Relaxed structures: Ca5LaN4

Films of Ca5LaN4 with (100) faces were cut to different thicknesses. Each has the bulk's composition, and bare surfaces. Indices refer to the conventional cell of the ordered crystal (C2/m). The in-plane lattice was held at the bulk's, and all atoms relaxed.

Ca5LaN4 (C2/m), relaxed in r2SCAN+SOC (our DFT code):
{"group": "C2/m", "cell": {"a": 15.61, "b": 3.634, "c": 7.395, "beta": 101.94}, "sites": [["Ca", "2a", 0, 0, 0], ["Ca", "4i", 0.1538, 0.5, 0.7915], ["Ca", "4i", 0.1698, 0.5, 0.3727], ["La", "2c", 0, 0, 0.5], ["N", "4i", 0.0029, 0.5, 0.245], ["N", "4i", 0.1701, 0, 0.5951]]}

Ca5LaN4 (C2/m), relaxed in LDA (CP2K):
{"group": "C2/m", "cell": {"a": 15.409, "b": 3.58, "c": 7.269, "beta": 102.17}, "sites": [["Ca", "2a", 0, 0, 0], ["Ca", "4i", 0.1555, 0.5, 0.7964], ["Ca", "4i", 0.1693, 0.5, 0.3699], ["La", "2c", 0, 0, 0.5], ["N", "4i", 0.0023, 0.5, 0.2438], ["N", "4i", 0.1706, 0, 0.5959]]}

The (100) surface of Ca5LaN4 (C2/m), 7.6 Å film, relaxed in r2SCAN (our DFT code):
10
Lattice="3.6346 0 0 0 7.3944 0 0 0 18.1589" pbc="T T F"
Ca 0 3.803 6.609
N 1.817 5.334 6.592
Ca 0 6.865 6.609
Ca 1.817 1.637 9.079
N 0 3.425 9.079
La 1.817 5.334 9.079
N 0 7.243 9.079
Ca 0 3.803 11.55
N 1.817 5.334 11.567
Ca 0 6.865 11.55

The (100) surface of Ca5LaN4 (C2/m), 7.6 Å film, relaxed in PBEsol (our DFT code):
10
Lattice="3.6021 0 0 0 7.3158 0 0 0 18.1589" pbc="T T F"
Ca 0 3.752 6.627
N 1.801 5.277 6.609
Ca 0 6.802 6.627
Ca 1.801 1.619 9.079
N 0 3.391 9.079
La 1.801 5.277 9.079
N 0 7.164 9.079
Ca 0 3.752 11.532
N 1.801 5.277 11.55
Ca 0 6.802 11.532

The (100) surface of Ca5LaN4 (C2/m), 7.6 Å film, relaxed in r2SCAN+SOC (our DFT code):
10
Lattice="3.6339 0 0 0 7.3948 0 0 0 18.1589" pbc="T T F"
Ca 0 3.803 6.608
N 1.817 5.334 6.593
Ca 0 6.865 6.608
Ca 1.817 1.637 9.079
N 0 3.426 9.079
La 1.817 5.334 9.079
N 0 7.243 9.079
Ca 0 3.803 11.551
N 1.817 5.334 11.566
Ca 0 6.865 11.551

The (100) surface of Ca5LaN4 (C2/m), 7.6 Å film, relaxed in LDA (CP2K):
10
Lattice="3.5795 0 0 0 7.2698 0 0 0 18.1589" pbc="T T F"
Ca 0 3.713 6.621
N 1.79 5.244 6.609
Ca 0 6.776 6.621
Ca 1.79 1.609 9.079
N 0 3.364 9.079
La 1.79 5.244 9.079
N 0 7.124 9.079
Ca 0 3.713 11.538
Ca 0 6.776 11.538
N 1.79 5.244 11.55

The (100) surface of Ca5LaN4 (C2/m), 15.2 Å film, relaxed in r2SCAN (our DFT code):
20
Lattice="3.6346 0 0 0 7.3944 0 0 0 25.7362" pbc="T T F"
Ca 0 3.805 6.59
N 1.817 5.343 6.59
Ca 0 6.861 6.552
Ca 1.817 1.628 8.975
N 0 3.378 8.981
N 0 7.193 9.01
La 1.817 5.394 9.053
Ca 0 3.668 11.365
N 1.817 5.177 11.673
Ca 0 6.829 11.655
Ca 1.817 5.476 14.082
N 0 7.127 14.063
Ca 1.817 1.242 14.371
N 1.817 5.112 16.727
La 0 6.911 16.684
N 1.817 1.533 16.755
Ca 0 3.283 16.761
Ca 1.817 1.106 19.146
N 0 6.962 19.146
Ca 1.817 5.444 19.184

The (100) surface of Ca5LaN4 (C2/m), 15.2 Å film, relaxed in PBEsol (our DFT code):
20
Lattice="3.6021 0 0 0 7.3158 0 0 0 25.7362" pbc="T T F"
Ca 0 3.753 6.637
N 1.801 5.279 6.637
Ca 0 6.794 6.6
Ca 1.801 1.612 9
N 0 3.346 9.01
N 0 7.115 9.017
La 1.801 5.334 9.085
Ca 0 3.616 11.384
N 1.801 5.122 11.681
Ca 0 6.769 11.662
Ca 1.801 5.405 14.074
N 0 7.052 14.055
Ca 1.801 1.242 14.352
N 1.801 1.512 16.727
Ca 0 3.247 16.737
N 1.801 5.059 16.719
La 0 6.84 16.651
Ca 1.801 1.106 19.1
Ca 1.801 5.38 19.136
N 0 6.895 19.099

The (100) surface of Ca5LaN4 (C2/m), 15.2 Å film, relaxed in r2SCAN+SOC (our DFT code):
20
Lattice="3.6339 0 0 0 7.3948 0 0 0 25.7362" pbc="T T F"
Ca 0 3.809 6.588
N 1.817 5.348 6.59
Ca 0 6.866 6.551
Ca 1.817 1.632 8.974
N 0 3.383 8.981
N 0 7.198 9.011
La 1.817 5.397 9.052
Ca 0 3.67 11.365
N 1.817 5.179 11.672
Ca 0 6.83 11.654
Ca 1.817 5.475 14.082
N 0 7.126 14.064
Ca 1.817 1.241 14.371
N 1.817 5.108 16.726
La 0 6.908 16.685
N 1.817 1.528 16.756
Ca 0 3.279 16.762
Ca 1.817 1.102 19.148
N 0 6.957 19.146
Ca 1.817 5.439 19.185

The (100) surface of Ca5LaN4 (C2/m), 15.2 Å film, relaxed in LDA (CP2K):
20
Lattice="3.5795 0 0 0 7.2698 0 0 0 25.7362" pbc="T T F"
Ca 0 6.772 6.615
Ca 0 3.72 6.651
N 1.79 5.253 6.655
Ca 1.79 1.604 9.019
N 0 3.335 9.03
N 0 7.093 9.046
La 1.79 5.301 9.108
Ca 0 3.579 11.404
N 1.79 5.089 11.691
Ca 0 6.739 11.666
N 0 7.008 14.045
Ca 1.79 5.358 14.07
Ca 1.79 1.249 14.332
La 0 6.796 16.628
N 1.79 1.493 16.706
Ca 0 3.223 16.718
N 1.79 5.005 16.69
Ca 1.79 1.107 19.085
Ca 1.79 5.325 19.121
N 0 6.845 19.081

The (100) surface of Ca5LaN4 (C2/m), 22.7 Å film, relaxed in r2SCAN (our DFT code):
30
Lattice="3.6346 0 0 0 7.3944 0 0 0 33.3135" pbc="T T F"
Ca 0 6.848 6.523
Ca 0 3.791 6.564
N 1.817 5.33 6.561
Ca 1.817 1.616 8.951
N 0 3.365 8.954
La 1.817 5.384 9.024
N 0 7.179 8.98
Ca 0 3.661 11.337
N 1.817 5.173 11.644
Ca 0 6.813 11.63
Ca 1.817 5.463 14.07
N 0 7.115 14.055
Ca 1.817 1.226 14.302
N 1.817 5.076 16.619
N 1.817 1.472 16.694
Ca 0 3.274 16.657
La 0 6.971 16.657
Ca 1.817 5.322 19.012
Ca 1.817 1.084 19.243
N 0 6.826 19.259
N 1.817 1.374 21.67
Ca 0 7.129 21.683
Ca 0 2.886 21.977
La 1.817 1.163 24.289
N 0 6.763 24.333
N 0 3.182 24.359
Ca 1.817 4.931 24.363
Ca 0 2.756 26.749
N 1.817 1.217 26.752
Ca 0 7.094 26.791

The (100) surface of Ca5LaN4 (C2/m), 22.7 Å film, relaxed in PBEsol (our DFT code):
30
Lattice="3.6021 0 0 0 7.3158 0 0 0 33.3135" pbc="T T F"
Ca 0 3.743 6.638
N 1.801 5.27 6.637
Ca 0 6.784 6.6
Ca 1.801 1.601 9.003
N 0 3.335 9.009
N 0 7.103 9.019
La 1.801 5.326 9.086
Ca 0 3.608 11.383
N 1.801 5.115 11.68
Ca 0 6.752 11.668
Ca 1.801 5.394 14.093
N 0 7.041 14.074
Ca 1.801 1.225 14.312
N 1.801 5.025 16.625
N 1.801 1.453 16.689
Ca 0 3.239 16.657
La 0 6.897 16.657
Ca 1.801 5.253 19.002
Ca 1.801 1.084 19.22
N 0 6.753 19.239
N 1.801 1.363 21.634
Ca 0 7.042 21.646
Ca 0 2.87 21.931
La 1.801 1.152 24.228
N 0 3.143 24.304
Ca 1.801 4.876 24.311
N 0 6.69 24.295
N 1.801 1.208 26.676
Ca 0 2.735 26.675
Ca 0 7.009 26.714

The (100) surface of Ca5LaN4 (C2/m), 22.7 Å film, relaxed in r2SCAN+SOC (our DFT code):
30
Lattice="3.6339 0 0 0 7.3948 0 0 0 33.3135" pbc="T T F"
Ca 0 6.854 6.523
Ca 0 3.797 6.562
N 1.817 5.336 6.562
Ca 1.817 1.621 8.95
N 0 3.371 8.954
La 1.817 5.389 9.024
N 0 7.185 8.981
Ca 0 3.665 11.337
N 1.817 5.178 11.642
Ca 0 6.818 11.63
Ca 1.817 5.465 14.069
N 0 7.117 14.055
Ca 1.817 1.227 14.301
N 1.817 5.076 16.619
N 1.817 1.472 16.695
Ca 0 3.274 16.657
La 0 6.971 16.657
Ca 1.817 5.321 19.012
Ca 1.817 1.083 19.244
N 0 6.826 19.258
N 1.817 1.37 21.671
Ca 0 7.125 21.684
Ca 0 2.883 21.977
La 1.817 1.159 24.29
N 0 6.757 24.332
N 0 3.177 24.36
Ca 1.817 4.927 24.364
N 1.817 1.211 26.752
Ca 0 2.751 26.751
Ca 0 7.088 26.791

The (100) surface of Ca5LaN4 (C2/m), 22.7 Å film, relaxed in LDA (CP2K):
30
Lattice="3.5795 0 0 0 7.2698 0 0 0 33.3135" pbc="T T F"
Ca 0 6.781 6.637
Ca 0 3.728 6.672
N 1.79 5.26 6.676
Ca 1.79 1.611 9.043
N 0 3.342 9.051
La 1.79 5.309 9.129
N 0 7.099 9.063
Ca 0 3.586 11.424
N 1.79 5.099 11.71
Ca 0 6.737 11.695
Ca 1.79 5.357 14.108
N 0 7.004 14.086
Ca 1.79 1.24 14.316
N 1.79 4.983 16.621
N 1.79 1.454 16.693
Ca 0 3.218 16.657
La 0 6.853 16.657
Ca 1.79 5.197 18.997
Ca 1.79 1.08 19.205
N 0 6.703 19.227
N 1.79 1.338 21.603
Ca 0 6.97 21.619
Ca 0 2.851 21.89
La 1.79 1.128 24.184
N 0 3.095 24.262
Ca 1.79 4.826 24.27
N 0 6.608 24.25
N 1.79 1.177 26.638
Ca 0 2.709 26.641
Ca 0 6.926 26.676
